Relaxed structures: Mn3Ga

In Mn3Ga, every Ga atom was replaced by Al, Si or Zn. Each began in the structure of Mn3Ga, and the atoms and the lattice relaxed within its symmetry.

Mn3Ga (I4/mmm), spin-polarized, relaxed in revPBE (SIESTA):
{"group": "I4/mmm", "cell": {"a": 3.843, "c": 7.218}, "sites": [["Ga", "2a", 0, 0, 0], ["Mn", "2b", 0, 0, 0.5], ["Mn", "4d", 0, 0.5, 0.25]]}

Mn3Al (I4/mmm), spin-polarized, relaxed in PBEsol (GPAW):
{"group": "I4/mmm", "cell": {"a": 3.761, "c": 6.778}, "sites": [["Al", "2a", 0, 0, 0], ["Mn", "2b", 0, 0, 0.5], ["Mn", "4d", 0, 0.5, 0.25]]}

Mn3Al (I4/mmm), spin-polarized, relaxed in revPBE (SIESTA):
{"group": "I4/mmm", "cell": {"a": 3.84, "c": 7.122}, "sites": [["Al", "2a", 0, 0, 0], ["Mn", "2b", 0, 0, 0.5], ["Mn", "4d", 0, 0.5, 0.25]]}

Mn3Si (Fm-3m), spin-polarized, relaxed in PBEsol (GPAW) (doubtful):
{"group": "Fm-3m", "cell": {"a": 5.584}, "sites": [["Mn", "4b", 0, 0, 0.5], ["Mn", "8c", 0.25, 0.25, 0.25], ["Si", "4a", 0, 0, 0]]}

Mn3Zn (I4/mmm), spin-polarized, relaxed in PBEsol (GPAW) (doubtful):
{"group": "I4/mmm", "cell": {"a": 3.665, "c": 7.037}, "sites": [["Mn", "2b", 0, 0, 0.5], ["Mn", "4d", 0, 0.5, 0.25], ["Zn", "2a", 0, 0, 0]]}

Mn3Zn (I4/mmm), spin-polarized, relaxed in revPBE (SIESTA):
{"group": "I4/mmm", "cell": {"a": 3.832, "c": 7.279}, "sites": [["Mn", "2b", 0, 0, 0.5], ["Mn", "4d", 0, 0.5, 0.25], ["Zn", "2a", 0, 0, 0]]}

Mn3Al (I4/mmm), held on the lattice of Mn3Ga, spin-polarized, relaxed in PBEsol (GPAW):
{"group": "I4/mmm", "cell": {"a": 3.728, "c": 6.948}, "sites": [["Al", "2a", 0, 0, 0], ["Mn", "2b", 0, 0, 0.5], ["Mn", "4d", 0, 0.5, 0.25]]}

Mn3Al (I4/mmm), held on the lattice of Mn3Ga, spin-polarized, relaxed in revPBE (SIESTA):
{"group": "I4/mmm", "cell": {"a": 3.843, "c": 7.217}, "sites": [["Al", "2a", 0, 0, 0], ["Mn", "2b", 0, 0, 0.5], ["Mn", "4d", 0, 0.5, 0.25]]}
